Relaxed structures: Ir4Al

Films of Ir4Al were cut with (001), (100), (110) or (101) faces. Each has the bulk's composition, and bare surfaces. Indices refer to the conventional cell of the ordered crystal (I4/m). On the cubic axes of the simpler crystal in which Al and Ir aren't told apart, (001) is of the type {100}, (100) is of the type {310}, (110) is of the type {210} and (101) is of the type {531}. The in-plane lattice was held at the bulk's, and all atoms relaxed.

Ir4Al (I4/m), relaxed in PBEsol (VASP):
{"group": "I4/m", "cell": {"a": 6.033, "c": 3.843}, "sites": [["Al", "2a", 0, 0, 0], ["Ir", "8h", 0.1023, 0.6964, 0.5]]}

Ir4Al (I4/m), relaxed in optPBE-vdW (VASP):
{"group": "I4/m", "cell": {"a": 6.114, "c": 3.903}, "sites": [["Al", "2a", 0, 0, 0], ["Ir", "8h", 0.1029, 0.6966, 0.5]]}

Ir4Al (I4/m), relaxed in r2SCAN+SOC (our DFT code):
{"group": "I4/m", "cell": {"a": 6.048, "c": 3.854}, "sites": [["Al", "2a", 0, 0, 0], ["Ir", "8h", 0.1023, 0.6966, 0.5]]}

The (001) surface of Ir4Al (I4/m), 9.6 Å film, relaxed in r2SCAN (our DFT code):
25
Lattice="6.0423 0 0 0 6.0423 0 0 0 20.6815" pbc="T T F"
Al 3.021 3.021 6.495
Ir 1.784 0.598 6.582
Ir 5.444 1.784 6.582
Ir 0.598 4.259 6.582
Ir 4.259 5.444 6.582
Al 0 0 8.408
Ir 3.622 1.186 8.402
Ir 1.186 2.42 8.402
Ir 4.857 3.622 8.402
Ir 2.42 4.857 8.402
Ir 1.82 0.607 10.341
Ir 5.435 1.82 10.341
Al 3.021 3.021 10.341
Ir 0.607 4.223 10.341
Ir 4.223 5.435 10.341
Al 0 0 12.273
Ir 3.622 1.186 12.279
Ir 1.186 2.42 12.279
Ir 4.857 3.622 12.279
Ir 2.42 4.857 12.279
Ir 1.784 0.598 14.1
Ir 5.444 1.784 14.1
Ir 0.598 4.259 14.1
Ir 4.259 5.444 14.1
Al 3.021 3.021 14.186

The (001) surface of Ir4Al (I4/m), 9.6 Å film, relaxed in PBEsol (VASP):
25
Lattice="6.0327 0 0 0 6.0327 0 0 0 20.6815" pbc="T T F"
Al 3.016 3.016 6.477
Ir 1.781 0.598 6.595
Ir 5.434 1.781 6.595
Ir 0.598 4.252 6.595
Ir 4.252 5.434 6.595
Al 0 0 8.417
Ir 3.616 1.189 8.413
Ir 1.189 2.417 8.413
Ir 4.843 3.616 8.413
Ir 2.417 4.843 8.413
Ir 1.814 0.606 10.341
Ir 5.426 1.814 10.341
Al 3.016 3.016 10.341
Ir 0.606 4.219 10.341
Ir 4.219 5.426 10.341
Al 0 0 12.265
Ir 3.616 1.189 12.269
Ir 1.189 2.417 12.269
Ir 4.843 3.616 12.269
Ir 2.417 4.843 12.269
Ir 1.781 0.598 14.087
Ir 5.434 1.781 14.087
Ir 0.598 4.252 14.087
Ir 4.252 5.434 14.087
Al 3.016 3.016 14.204

The (001) surface of Ir4Al (I4/m), 9.6 Å film, relaxed in optPBE-vdW (VASP):
25
Lattice="6.1136 0 0 0 6.1136 0 0 0 20.6815" pbc="T T F"
Al 3.057 3.057 6.422
Ir 1.806 0.614 6.535
Ir 5.5 1.806 6.535
Ir 0.614 4.308 6.535
Ir 4.308 5.5 6.535
Al 0 0 8.38
Ir 3.668 1.206 8.385
Ir 1.206 2.446 8.385
Ir 4.907 3.668 8.385
Ir 2.446 4.907 8.385
Ir 1.836 0.617 10.341
Ir 5.496 1.836 10.341
Al 3.057 3.057 10.341
Ir 0.617 4.278 10.341
Ir 4.278 5.496 10.341
Al 0 0 12.301
Ir 3.668 1.206 12.297
Ir 1.206 2.446 12.297
Ir 4.907 3.668 12.297
Ir 2.446 4.907 12.297
Ir 1.806 0.614 14.147
Ir 5.5 1.806 14.147
Ir 0.614 4.308 14.147
Ir 4.308 5.5 14.147
Al 3.057 3.057 14.259

The (001) surface of Ir4Al (I4/m), 9.6 Å film, relaxed in r2SCAN+SOC (our DFT code):
25
Lattice="6.0481 0 0 0 6.0481 0 0 0 20.6815" pbc="T T F"
Al 3.024 3.024 6.484
Ir 1.784 0.603 6.585
Ir 5.445 1.784 6.585
Ir 0.603 4.264 6.585
Ir 4.264 5.445 6.585
Al 0 0 8.414
Ir 3.627 1.192 8.405
Ir 1.192 2.422 8.405
Ir 4.856 3.627 8.405
Ir 2.422 4.856 8.405
Ir 1.816 0.608 10.341
Ir 5.44 1.816 10.341
Al 3.024 3.024 10.341
Ir 0.608 4.232 10.341
Ir 4.232 5.44 10.341
Al 0 0 12.267
Ir 3.627 1.192 12.277
Ir 1.192 2.422 12.277
Ir 4.856 3.627 12.277
Ir 2.422 4.856 12.277
Ir 1.784 0.603 14.097
Ir 5.445 1.784 14.097
Ir 0.603 4.264 14.097
Ir 4.264 5.445 14.097
Al 3.024 3.024 14.197

The (100) surface of Ir4Al (I4/m), 9.0 Å film, relaxed in r2SCAN (our DFT code):
15
Lattice="3.861 0 0 0 6.0423 0 0 0 21.3946" pbc="T T F"
Ir 1.931 0.649 6.617
Ir 0 4.953 7.131
Al 1.931 3.03 7.563
Ir 0 1.168 8.366
Ir 1.931 5.387 8.856
Ir 0 3.578 9.458
Ir 1.931 1.817 10.13
Al 0 0 10.697
Ir 1.931 4.225 11.264
Ir 0 2.464 11.937
Ir 1.931 0.655 12.538
Ir 0 4.875 13.029
Al 1.931 3.013 13.831
Ir 0 1.09 14.264
Ir 1.931 5.394 14.777

The (100) surface of Ir4Al (I4/m), 9.0 Å film, relaxed in PBEsol (VASP):
15
Lattice="3.8432 0 0 0 6.0327 0 0 0 21.3946" pbc="T T F"
Ir 1.922 0.626 6.62
Ir 0 4.939 7.144
Al 1.922 3.024 7.531
Ir 0 1.179 8.364
Ir 1.922 5.379 8.879
Ir 0 3.58 9.463
Ir 1.922 1.819 10.121
Al 0 0 10.697
Ir 1.922 4.214 11.273
Ir 0 2.453 11.931
Ir 1.922 0.654 12.515
Ir 0 4.853 13.031
Al 1.922 3.008 13.864
Ir 0 1.094 14.251
Ir 1.922 5.407 14.774

The (100) surface of Ir4Al (I4/m), 9.0 Å film, relaxed in optPBE-vdW (VASP):
15
Lattice="3.9033 0 0 0 6.1136 0 0 0 21.3946" pbc="T T F"
Ir 1.952 0.674 6.571
Ir 0 4.998 7.085
Al 1.952 3.084 7.478
Ir 0 1.189 8.34
Ir 1.952 5.446 8.848
Ir 0 3.621 9.44
Ir 1.952 1.835 10.12
Al 0 0 10.697
Ir 1.952 4.279 11.274
Ir 0 2.493 11.955
Ir 1.952 0.667 12.547
Ir 0 4.925 13.054
Al 1.952 3.029 13.917
Ir 0 1.116 14.31
Ir 1.952 5.44 14.824

The (100) surface of Ir4Al (I4/m), 9.0 Å film, relaxed in r2SCAN+SOC (our DFT code):
15
Lattice="3.8545 0 0 0 6.0481 0 0 0 21.3946" pbc="T T F"
Ir 1.927 0.644 6.611
Ir 0 4.959 7.128
Al 1.927 3.029 7.558
Ir 0 1.176 8.356
Ir 1.927 5.397 8.865
Ir 0 3.589 9.452
Ir 1.927 1.822 10.125
Al 0 0 10.697
Ir 1.927 4.226 11.27
Ir 0 2.459 11.943
Ir 1.927 0.651 12.53
Ir 0 4.873 13.039
Al 1.927 3.019 13.836
Ir 0 1.089 14.267
Ir 1.927 5.404 14.783

The (110) surface of Ir4Al (I4/m), 8.5 Å film, relaxed in r2SCAN (our DFT code):
10
Lattice="3.861 0 0 -1.9305 4.2726 0 0 0 20.7238" pbc="T T F"
Ir 0 0.643 6.788
Ir 1.931 2.458 7.216
Al 0 4.197 8.25
Ir 0 1.806 9.053
Ir 1.931 3.384 10.074
Ir 1.931 0.889 10.649
Ir 0 2.466 11.671
Al 0 0.075 12.474
Ir 1.931 1.815 13.508
Ir 0 3.63 13.936

The (110) surface of Ir4Al (I4/m), 8.5 Å film, relaxed in PBEsol (VASP):
10
Lattice="3.8432 0 0 -1.9216 4.2657 0 0 0 20.7238" pbc="T T F"
Ir 0 0.664 6.781
Ir 1.922 2.468 7.238
Al 0 4.19 8.241
Ir 0 1.793 9.064
Ir 1.922 3.382 10.062
Ir 1.922 0.883 10.662
Ir 0 2.472 11.66
Al 0 0.076 12.483
Ir 1.922 1.798 13.486
Ir 0 3.601 13.943

The (110) surface of Ir4Al (I4/m), 8.5 Å film, relaxed in optPBE-vdW (VASP):
10
Lattice="3.9033 0 0 -1.9516 4.323 0 0 0 20.7238" pbc="T T F"
Ir 0 0.647 6.74
Ir 1.952 2.485 7.175
Al 0 4.245 8.216
Ir 0 1.835 9.037
Ir 1.952 3.429 10.082
Ir 1.952 0.894 10.642
Ir 0 2.488 11.687
Al 0 0.078 12.508
Ir 1.952 1.838 13.549
Ir 0 3.676 13.984

The (110) surface of Ir4Al (I4/m), 8.5 Å film, relaxed in r2SCAN+SOC (our DFT code):
10
Lattice="3.8545 0 0 -1.9272 4.2767 0 0 0 20.7238" pbc="T T F"
Ir 0 0.648 6.777
Ir 1.927 2.46 7.22
Al 0 4.198 8.247
Ir 0 1.8 9.052
Ir 1.927 3.389 10.061
Ir 1.927 0.887 10.663
Ir 0 2.477 11.671
Al 0 0.078 12.477
Ir 1.927 1.817 13.504
Ir 0 3.629 13.947

The (101) surface of Ir4Al (I4/m), 9.7 Å film, relaxed in r2SCAN (our DFT code):
15
Lattice="4.6885 -0.0019 0 -0.793 4.6209 0 0 0 22.0546" pbc="T T F"
Ir 1.607 0.654 6.663
Ir 3.165 4.562 7.173
Al 0.802 3.043 7.674
Ir 3.143 2.15 8.358
Ir 0.821 0.862 9.105
Ir 2.358 4.349 9.75
Ir 0.003 3.144 10.397
Al 2.372 1.951 11.027
Ir 0.054 0.761 11.658
Ir 1.593 4.175 12.305
Ir 3.924 3.041 12.95
Ir 1.602 1.753 13.697
Al 3.943 0.859 14.381
Ir 0.786 3.962 14.881
Ir 3.138 3.249 15.391

The (101) surface of Ir4Al (I4/m), 9.7 Å film, relaxed in PBEsol (VASP):
15
Lattice="4.6786 0.0001 0 -0.7893 4.6115 0 0 0 22.0546" pbc="T T F"
Ir 1.609 0.665 6.678
Ir 3.162 4.546 7.187
Al 0.801 3.026 7.649
Ir 3.144 2.141 8.376
Ir 0.819 0.863 9.117
Ir 2.354 4.341 9.75
Ir 0.01 3.137 10.395
Al 2.368 1.949 11.027
Ir 0.048 0.76 11.66
Ir 1.594 4.168 12.305
Ir 3.917 3.034 12.938
Ir 1.592 1.756 13.678
Al 3.935 0.871 14.406
Ir 0.785 3.963 14.867
Ir 3.127 3.232 15.377

The (101) surface of Ir4Al (I4/m), 9.7 Å film, relaxed in optPBE-vdW (VASP):
15
Lattice="4.7431 -0.0014 0 -0.8017 4.6749 0 0 0 22.0546" pbc="T T F"
Ir 1.628 0.648 6.607
Ir 3.202 4.607 7.126
Al 0.81 3.051 7.597
Ir 3.184 2.178 8.324
Ir 0.839 0.878 9.09
Ir 2.384 4.402 9.735
Ir 0.005 3.176 10.385
Al 2.4 1.974 11.027
Ir 0.053 0.774 11.669
Ir 1.615 4.222 12.319
Ir 3.961 3.071 12.965
Ir 1.616 1.771 13.73
Al 3.991 0.898 14.457
Ir 0.797 4.017 14.929
Ir 3.172 3.301 15.447

The (101) surface of Ir4Al (I4/m), 9.7 Å film, relaxed in r2SCAN+SOC (our DFT code):
15
Lattice="4.6909 -0.0002 0 -0.7916 4.6236 0 0 0 22.0546" pbc="T T F"
Ir 1.614 0.662 6.667
Ir 3.173 4.559 7.173
Al 0.804 3.043 7.664
Ir 3.149 2.151 8.356
Ir 0.822 0.866 9.108
Ir 2.361 4.352 9.748
Ir 0.009 3.143 10.392
Al 2.374 1.953 11.027
Ir 0.049 0.764 11.662
Ir 1.596 4.178 12.307
Ir 3.927 3.041 12.947
Ir 1.599 1.756 13.698
Al 3.944 0.864 14.39
Ir 0.785 3.972 14.881
Ir 3.135 3.245 15.387
